Relaxed structures: Fe2ScIn3S8

Biaxial strain was applied to Fe2ScIn3S8 in the (0001) plane. Positive strain is tensile. Indices refer to the conventional cell of the ordered crystal (R-3m). On the cubic axes of the simpler crystal in which Sc and In aren't told apart, (0001) is of the type {111}. The atoms and the rest of the lattice relaxed, so that the only stress is the imposed one.

Fe2ScIn3S8 (R-3m), -0.75% biaxial strain in the (0001) plane, spin-polarized, relaxed in PBE (VASP):
{"group": "R-3m", "cell": {"a": 7.494, "c": 18.371}, "sites": [["Fe", "6c", 0, 0, 0.3749], ["In", "9d", 0, 0.5, 0.5], ["S", "6c", 0, 0, 0.2483], ["S", "18h", 0.0062, 0.5031, 0.7478], ["Sc", "3a", 0, 0, 0]]}

Fe2ScIn3S8 (R-3m), +0.75% biaxial strain in the (0001) plane, spin-polarized, relaxed in PBE (VASP):
{"group": "R-3m", "cell": {"a": 7.608, "c": 18.137}, "sites": [["Fe", "6c", 0, 0, 0.3765], ["In", "9d", 0, 0.5, 0.5], ["S", "6c", 0, 0, 0.2483], ["S", "18h", 0.0068, 0.5034, 0.7478], ["Sc", "3a", 0, 0, 0]]}

Fe2ScIn3S8 (R-3m), +1.5% biaxial strain in the (0001) plane, spin-polarized, relaxed in PBE (VASP):
{"group": "R-3m", "cell": {"a": 7.664, "c": 18.023}, "sites": [["Fe", "6c", 0, 0, 0.1227], ["In", "9e", 0, 0.5, 0], ["S", "6c", 0, 0, 0.2517], ["S", "18h", 0.0071, 0.5036, 0.2478], ["Sc", "3b", 0, 0, 0.5]]}

Fe2ScIn3S8 (R-3m), +1.5% biaxial strain in the (0001) plane, other dimensions held, spin-polarized, relaxed in PBE (VASP):
{"group": "R-3m", "cell": {"a": 7.664, "c": 18.253}, "sites": [["Fe", "6c", 0, 0, 0.1236], ["In", "9e", 0, 0.5, 0], ["S", "6c", 0, 0, 0.252], ["S", "18h", 0.0077, 0.5038, 0.2479], ["Sc", "3b", 0, 0, 0.5]]}
